Crystal record: Cu2CoCrO4 (C2/m)

The starting structure is a calculated one from the Open Quantum Materials Database.

How was it computed?
Structure relaxed by PBEsol in our DFT code. Also run on that structure: the hybrid HSE06 (VASP) and PBEsol+U (VASP; U = 3.7 eV on Cr d, U = 3.32 eV on Co d, U = 5.2 eV on Cu d).

Computing times, on virtual CPUs of a shared AMD EPYC server
Method | k-points | One run
PBEsol (our DFT code) | 8×5×2 | 72 s on 1 CPU
PBEsol+U (VASP) | 8×5×2 | not given
MGGAC (VASP) | 8×5×2 | not given
r2SCAN (our DFT code) | 8×5×2 | 84 s on 1 CPU
HSE06 (VASP) | 5×3×1 | not given
HISS (our DFT code) | 6×4×2 | 79 s on 4 CPUs
One run is the wall time to compute the 16-atom cell from scratch, at fixed geometry with those k-points, plus any analysis of its bands, orbitals and charges, which differs between methods. Semilocal runs correct the energies, forces and stresses of HISS (our DFT code) for a coarse k-mesh, and a single run's time leaves them out.

The relaxed crystal lies within 0.1 Å of the higher symmetry P-3m1. In a test of crystals so near a higher symmetry, about one in twenty had stopped over 1 meV per atom short of its minimum. Bulk Cu2CoCrO4 was computed with one antiparallel order, which can lower its symmetry. At its relaxed geometry under PBEsol, the parallel order ends about 150 meV per magnetic atom higher, and no other order was tried. A review of the runs doubts the band gap and spin moment per atom from PBEsol+U (VASP) and MGGAC (VASP), as the run may have ended in a false, metastable or unconverged electronic or spin state.

Where are the atoms?
data_Cu2CoCrO4
_symmetry_space_group_name_H-M 'C2/m'
_symmetry_Int_Tables_number 12
_cell_length_a 4.89
_cell_length_b 2.887
_cell_length_c 11.364
_cell_angle_alpha 90
_cell_angle_beta 90.31
_cell_angle_gamma 90
loop_
_atom_site_label
_atom_site_fract_x
_atom_site_fract_y
_atom_site_fract_z
O1 0.3362 0 0.0836
O2 0.3373 0 0.4066
Cr1 0 0 0.5
Co1 0 0 0
Cu1 0.3376 0 0.2445

What does the calculation predict?
Method | Band gap (eV) | Formation energy (eV/atom) | Spin moment per atom (μB) | Volume per atom (Å³)
PBEsol | 0.69 | −1.177 | 0.00 | 10.03
HSE06 | 2.63 | n/a | 0.00 | n/a
PBEsol+U | 0.00 | n/a | 0.25 | n/a

In PBEsol the gap is nearly direct; the valence edge is mainly Co d, Cr d and Cu d. The hybrid HISS in our DFT code disagrees on the band gap, giving 3.35 eV. The machine-learned potential PET-OMat-S disagrees on the volume per atom, giving 10.77 Å³. PBEsol+DMFT in the program w2dynamics has no result, as its Monte Carlo chains stayed in different states.

What is known of its stability?
At 0 K, PBEsol finds no imaginary vibration at the zone centre.